Relaxed structures: MgTiZn

Films of MgTiZn were cut with (001) or (100) faces. Each has the bulk's composition, and bare surfaces. Indices refer to the conventional cell of the ordered crystal (P4/nmm). The in-plane lattice was held at the bulk's, and all atoms relaxed.

MgTiZn (P4/nmm), relaxed in r2SCAN+D3(BJ):
{"group": "P4/nmm", "origin": 2, "cell": {"a": 3.154, "c": 10.278}, "sites": [["Mg", "2c", 0.25, 0.25, 0.8927], ["Ti", "2c", 0.25, 0.25, 0.5816], ["Zn", "2c", 0.25, 0.25, 0.2716]]}

The (001) surface of MgTiZn (P4/nmm), 10.3 Å film, relaxed in r2SCAN:
6
Lattice="3.1839 0 0 0 3.1839 0 0 0 21.0469" pbc="T T F"
Mg 1.592 0 6.421
Zn 0 1.592 8.093
Ti 1.592 0 9.681
Ti 0 1.592 11.366
Zn 1.592 0 12.954
Mg 0 1.592 14.626

The (001) surface of MgTiZn (P4/nmm), 10.3 Å film, relaxed in PBEsol:
6
Lattice="3.1683 0 0 0 3.1683 0 0 0 21.0469" pbc="T T F"
Mg 1.584 0 6.45
Zn 0 1.584 8.133
Ti 1.584 0 9.699
Ti 0 1.584 11.348
Zn 1.584 0 12.914
Mg 0 1.584 14.597

The (001) surface of MgTiZn (P4/nmm), 10.3 Å film, relaxed in r2SCAN+D3(BJ):
6
Lattice="3.1571 0 0 0 3.1571 0 0 0 21.0469" pbc="T T F"
Mg 1.579 0 6.411
Zn 0 1.579 8.082
Ti 1.579 0 9.676
Ti 0 1.579 11.37
Zn 1.579 0 12.965
Mg 0 1.579 14.636

The (100) surface of MgTiZn (P4/nmm), 7.9 Å film, relaxed in r2SCAN:
15
Lattice="3.1839 0 0 0 10.3626 0 0 0 19.3383" pbc="T T F"
Mg 1.592 1.259 6.377
Zn 1.592 7.283 6.529
Ti 1.592 4.484 6.754
Mg 0 9.3 7.707
Zn 0 2.685 8.047
Ti 0 6.069 8.264
Mg 1.592 0.881 9.669
Ti 1.592 4.158 9.669
Zn 1.592 7.972 9.669
Ti 0 6.069 11.074
Zn 0 2.685 11.292
Mg 0 9.3 11.631
Ti 1.592 4.484 12.584
Zn 1.592 7.283 12.809
Mg 1.592 1.259 12.961

The (100) surface of MgTiZn (P4/nmm), 7.9 Å film, relaxed in PBEsol:
15
Lattice="3.1683 0 0 0 10.303 0 0 0 19.3383" pbc="T T F"
Mg 1.584 1.274 6.349
Zn 1.584 7.218 6.542
Ti 1.584 4.465 6.815
Mg 0 9.255 7.67
Zn 0 2.642 8.076
Ti 0 6.047 8.302
Mg 1.584 0.836 9.669
Ti 1.584 4.135 9.669
Zn 1.584 7.964 9.669
Ti 0 6.047 11.037
Zn 0 2.642 11.263
Mg 0 9.255 11.669
Ti 1.584 4.465 12.523
Zn 1.584 7.218 12.796
Mg 1.584 1.274 12.99

The (100) surface of MgTiZn (P4/nmm), 7.9 Å film, relaxed in r2SCAN+D3(BJ):
15
Lattice="3.1571 0 0 0 10.2628 0 0 0 19.3383" pbc="T T F"
Mg 1.579 1.259 6.33
Zn 1.579 7.22 6.513
Ti 1.579 4.429 6.762
Mg 0 9.228 7.689
Zn 0 2.615 8.068
Ti 0 6.025 8.271
Mg 1.579 0.842 9.669
Ti 1.579 4.113 9.669
Zn 1.579 7.939 9.669
Ti 0 6.025 11.068
Zn 0 2.615 11.27
Mg 0 9.228 11.65
Ti 1.579 4.429 12.576
Zn 1.579 7.22 12.825
Mg 1.579 1.259 13.009
